Computed properties of CuMnS2 (P63/mmc)

CuMnS2 was modelled from AuCoS2 (P63/mmc) by replacing Au by Cu, then replacing Co by Mn.

PBEsol: plane-wave DFT (VASP), gave the structure
MACE-MPA-0: machine-learned potential, relaxed for itself
r2SCAN: meta-GGA DFT (Quantum ESPRESSO), at the PBEsol geometry
TASK: meta-GGA DFT (VASP), at the PBEsol geometry

Computing times, on virtual CPUs of a shared Intel Xeon server
Method | k-points | One run
PBEsol (VASP) | 13×13×3 | not given
r2SCAN (Quantum ESPRESSO) | 13×13×3 | 5.4 min on 16 CPUs
TASK (VASP) | 13×13×3 | not given
HSE06 (VASP) | 7×7×2 | not given
MACE-MPA-0 | n/a | under 1 s on 1 CPU
PBEsol+DMFT (w2dynamics) | 14×14×4 | not given
One run is the wall time to compute the 8-atom cell from scratch, at fixed geometry with those k-points, plus any analysis of its bands, orbitals and charges, which differs between methods. DMFT's k-points and times are for primitive cells, which can have fewer atoms, and one run covers its bands and all the iterations of its loop.

A machine-learned potential finds that this structure, once disturbed, distorts and gains at least 8 meV per atom. The formation energy's elemental references include antiferromagnetic fcc Mn and the S8 molecule. TASK is a meta-GGA for band gaps, whose exchange depends strongly on the kinetic energy density, with LDA correlation. The density of states is a broadened average over interpolated bands, and can be 20% or more from the value at the Fermi level itself. Bulk CuMnS2 was computed with parallel spins. At its relaxed geometry under PBEsol, one antiparallel start ends about 165 meV per magnetic atom higher, and no other order was tried.

Hexagonal, P63/mmc (No. 194), with a = 3.247 Å, c = 13.741 Å
S 4f (1/3, 2/3, 0.0943)
Mn 2a (0, 0, 0)
Cu 2c (1/3, 2/3, 1/4)

Property | Method and value
Formation energy (eV/atom) | PBEsol gives −0.413, MACE-MPA-0 gives −0.406
Spin moment per atom (μB) | PBEsol gives 0.52, r2SCAN gives 0.94, TASK gives 1.00
Volume per atom (Å³) | PBEsol gives 15.69, MACE-MPA-0 gives 16.66
Bulk modulus (GPa) | MACE-MPA-0 gives 64
Density of states at E_F (states/eV per atom) | PBEsol gives 0.37, r2SCAN gives 0.48, TASK gives 0.33

It has no band gap in PBEsol, and the states at the Fermi level are mainly Mn d. Dynamical mean-field theory (PBEsol+DMFT in w2dynamics; U = 6 eV and J = 0.76 eV on Mn d; a static U of 3 eV on S p) describes the paramagnet at 600 K. Such results depend on U and J, and some true Mott insulators stay metals. The paramagnet is a metal whose carriers scatter strongly off the large moments of Mn, so no mass enhancement is given. It has unscreened d moments of up to 3.0 μB.

At 0 K, MACE-MPA-0 finds it unstable, with imaginary vibration in a supercell of 32 atoms (down to 26i cm⁻¹).